Computed properties of MgInSnSb (P4mm)

This crystal was modelled from MgInSnBi (P4mm) by replacing Bi by Sb.

Method
Structure relaxed by PBEsol in the program VASP. Also run on that structure: the hybrid HSE06 (VASP). Relaxed separately: the machine-learned potential SevenNet-l3i5 and r2SCAN (GPAW).

Computing times, on virtual CPUs of a shared Intel Xeon server
Method | k-points | One run
PBEsol (VASP) | 11×11×4 | not given
r2SCAN (GPAW) | 11×11×4 | 4.6 min on 4 CPUs
TM (VASP) | 11×11×4 | not given
HSE06 (VASP) | 14×14×6 | not given
SevenNet-l3i5 | n/a | under 1 s on 1 CPU
One run is the wall time to compute the 4-atom cell from scratch, at fixed geometry with those k-points, plus any analysis of its bands, orbitals and charges, which differs between methods. HSE06 (VASP) takes its exact exchange from every second k-point along each axis.

The Fermi velocity is from interpolated bands, which at times puts it 10 to 20% too low. HSE06 tends to make a metal's bands too wide and its moments too large, so a GGA is often nearer to measurement. The density of states is a broadened average over interpolated bands, and can be 20% or more from the value at the Fermi level itself.

Structure
{"space_group": "P4mm (No. 99)", "abc_angstrom": [3.263, 3.263, 9.404], "angles": [90, 90, 90], "sites": [["Mg", "1a", 0, 0, 0.9874], ["In", "1a", 0, 0, 0.4888], ["Sn", "1b", 0.5, 0.5, 0.2185], ["Sb", "1b", 0.5, 0.5, 0.7657]]}

Properties
Property | PBEsol | HSE06 | SevenNet-l3i5 | r2SCAN
Formation energy (eV/atom) | −0.078 | n/a | −0.045 | −0.009
Volume per atom (Å³) | 25.03 | n/a | 26.14 | 25.94
Density of states at E_F (states/eV per atom) | 0.40 | 0.38 | n/a | 0.34
Highest phonon at Γ (cm⁻¹) | 205 | n/a | 169 | n/a
Mean Fermi velocity (10⁵ m/s) | 9.4 | 10.4 | n/a | 9.6

It has no band gap in PBEsol. It has none in HSE06 either. Local-orbital BLYP in the program SIESTA disagrees on the volume per atom, giving 29.79 Å³.

Stability
At 0 K, PBEsol finds a vibration that is very soft or unstable.